YBiV2O8 (I-4)

YBiV2O8 was modelled from YVO4 (I41/a) by replacing 50% of the Y by In in an ordered pattern, then replacing In by Bi.

Method
VASP relaxed the cell in PBEsol, with PBE PAW potentials (O, V_sv, Y_sv, Bi_d), a 520 eV cutoff, Gaussian smearing of 0.02 eV. That geometry also served for the hybrid r2SCAN0 (VASP) and r2SCAN (VASP). A copy was also relaxed with the machine-learned potential MACE-MPA-0.

Computing times, on virtual CPUs of a shared server
Method | k-points | One run
PBEsol (VASP) | 5×5×5 | 40 s on 6 CPUs
r2SCAN (VASP) | 5×5×5 | 5 min on 1 CPU
r2SCAN0 (VASP) | 3×3×3 | 8.6 min on 4 CPUs
MACE-MPA-0 | n/a | under 1 s on 1 CPU
One run is the wall time to compute the 12-atom cell from scratch, at fixed geometry with those k-points, plus any analysis of its bands, orbitals and charges, which differs between methods.

The r2SCAN0 k-mesh misses a band edge, which was reached by a step of 0.30 eV along the PBEsol bands. Spin-orbit coupling is left out of the properties listed below, though the crystal holds Bi. In r2SCAN, the conduction edge lies off the points of symmetry and was only roughly located, which at times puts the electron mass 10% or more off. In PBEsol, the valence edge lies off the points of symmetry and was only roughly located, which at times puts the hole mass 10% or more off.

Structure
Tetragonal, I-4 (No. 82), with a = 5.061 Å, c = 11.353 Å
O 8g (0.363, 0.253, 0.1677), 8g (0.149, 0.748, 0.0780)
V 2d (1/2, 0, 1/4), 2a (0, 0, 0)
Bi 2c (0, 1/2, 1/4)
Y 2b (0, 0, 1/2)

Y has 8 O at 2.35 to 2.38 Å; V has 4 O at 1.73 Å; Bi has 8 O at 2.41 to 2.44 Å.

Stability
At 0 K, local-orbital PBE in the program CP2K finds no imaginary vibration at the zone centre.

Properties
Property | Method and value
Band gap (eV) | PBEsol gives 2.38, r2SCAN0 gives 4.55, r2SCAN gives 2.65
Formation energy (eV/atom) | PBEsol gives −2.573
Volume per atom (Å³) | PBEsol gives 12.11, MACE-MPA-0 gives 12.80
Bulk modulus (GPa) | MACE-MPA-0 gives 135
Harmonic-mean electron mass (m_e) | PBEsol gives 2.166, r2SCAN gives 2.318
Harmonic-mean hole mass (m_e) | PBEsol gives 1.47, r2SCAN gives 1.51
Highest TO phonon at Γ (cm⁻¹) | MACE-MPA-0 gives 800

In PBEsol the gap is indirect; the valence edge is mainly O p; the conduction edge is mainly V d.